Relaxed structures: Pt2NBr

In Pt2NBr, every Br atom was replaced by Cl or I. Each began in the structure of Pt2NBr, and the atoms and the lattice relaxed within its symmetry.

Pt2NBr (P-4m2), unstable to distortion according to a learned potential, relaxed in r2SCAN (VASP):
{"group": "P-4m2", "cell": {"a": 3.165, "c": 6.685}, "sites": [["Br", "1d", 0, 0, 0.5], ["N", "1a", 0, 0, 0], ["Pt", "2g", 0, 0.5, 0.8079]]}

Pt2NBr (P-4m2), unstable to distortion according to a learned potential, relaxed in optB88-vdW (CP2K):
{"group": "P-4m2", "cell": {"a": 3.155, "c": 6.921}, "sites": [["Br", "1d", 0, 0, 0.5], ["N", "1a", 0, 0, 0], ["Pt", "2g", 0, 0.5, 0.8109]]}

Pt2NCl (P-4m2), relaxed in r2SCAN (VASP):
{"group": "P-4m2", "cell": {"a": 3.082, "c": 6.532}, "sites": [["Cl", "1d", 0, 0, 0.5], ["N", "1a", 0, 0, 0], ["Pt", "2g", 0, 0.5, 0.8002]]}

Pt2NCl (P-4m2), relaxed in optB88-vdW (CP2K):
{"group": "P-4m2", "cell": {"a": 3.069, "c": 6.735}, "sites": [["Cl", "1d", 0, 0, 0.5], ["N", "1a", 0, 0, 0], ["Pt", "2g", 0, 0.5, 0.8018]]}

Pt2NI (P-4m2), unstable to distortion according to a learned potential, relaxed in r2SCAN (VASP) (doubtful):
{"group": "P-4m2", "cell": {"a": 3.419, "c": 6.455}, "sites": [["I", "1d", 0, 0, 0.5], ["N", "1a", 0, 0, 0], ["Pt", "2g", 0, 0.5, 0.8134]]}

Pt2NI (P-4m2), unstable to distortion according to a learned potential, relaxed in PBEsol (VASP):
{"group": "P-4m2", "cell": {"a": 3.363, "c": 6.475}, "sites": [["I", "1d", 0, 0, 0.5], ["N", "1a", 0, 0, 0], ["Pt", "2g", 0, 0.5, 0.8145]]}

Pt2NCl (P-4m2), held on the lattice of Pt2NBr, relaxed in r2SCAN (VASP):
{"group": "P-4m2", "cell": {"a": 3.167, "c": 6.679}, "sites": [["Cl", "1d", 0, 0, 0.5], ["N", "1a", 0, 0, 0], ["Pt", "2g", 0, 0.5, 0.8053]]}

Pt2NCl (P-4m2), held on the lattice of Pt2NBr, relaxed in PBEsol (VASP):
{"group": "P-4m2", "cell": {"a": 3.114, "c": 6.68}, "sites": [["Cl", "1d", 0, 0, 0.5], ["N", "1a", 0, 0, 0], ["Pt", "2g", 0, 0.5, 0.8043]]}

Pt2NCl (P-4m2), held on the lattice of Pt2NBr, relaxed in optB88-vdW (CP2K):
{"group": "P-4m2", "cell": {"a": 3.157, "c": 6.92}, "sites": [["Cl", "1d", 0, 0, 0.5], ["N", "1a", 0, 0, 0], ["Pt", "2g", 0, 0.5, 0.8077]]}
